HfZr5N6O3 (Cm)

This crystal was derived from Hf2N2O (Cm) by replacing 83.3% of the Hf by Zr in an ordered pattern.

Structure relaxed by PBEsol in the program VASP. Also run on that structure: the hybrid HSE06@PBE (GPAW). Relaxed separately: the machine-learned potential MACE-MPA-0+D3(BJ).

Computing times, on virtual CPUs of a shared server
Method | k-points | One run
PBEsol (VASP) | 8×8×3 | not given
r2SCAN (VASP) | 8×8×3 | not given
HSE06@PBE (GPAW) | 4×4×2 | 15 min on 6 CPUs
MACE-MPA-0+D3(BJ) | n/a | under 1 s on 1 CPU
One run is the wall time to compute the 15-atom cell from scratch, at fixed geometry with those k-points, plus any analysis of its bands, orbitals and charges, which differs between methods.

The HSE06@PBE k-mesh misses a band edge, which was reached by a step of 0.26 eV along the PBEsol bands.

Property | PBEsol | HSE06@PBE | MACE-MPA-0+D3(BJ)
Band gap (eV) | 1.66 | 2.96 | n/a
Formation energy (eV/atom) | −2.227 | n/a | −2.205
Volume per atom (Å³) | 11.88 | n/a | 12.15
Bulk modulus (GPa) | n/a | n/a | 204

In PBEsol the gap is indirect; the valence edge is mainly N p; the conduction edge is mainly Zr d.

At 0 K, MACE-MPA-0+D3(BJ) finds it unstable, with imaginary vibration in a supercell of 30 atoms (down to 47i cm⁻¹). Its PBEsol energy of mixing from Hf2N2O and Zr2N2O in the Cm structure is +3 meV/atom.

The crystal is monoclinic (Cm). Its primitive cell in POSCAR format:
HfZr5N6O3
1.0
-3.2915 0 0
1.6457 6.707 -0.005
0 -1.3934 -8.069
N O Zr Hf
6 3 5 1
Direct
0.4649 0.9299 0.3487
0.8298 0.6596 0.0309
0.8773 0.7547 0.711
0.199 0.3981 0.6301
0.127 0.254 0.2774
0.1742 0.3483 0.9666
0.7866 0.5732 0.3819
0.529 0.0579 0.6558
0.5056 0.0113 0.9887
0.969 0.9379 0.1966
0.3635 0.727 0.5263
0.6931 0.3862 0.1317
0.6345 0.2689 0.48
0.0404 0.0808 0.807
0.3062 0.6123 0.8671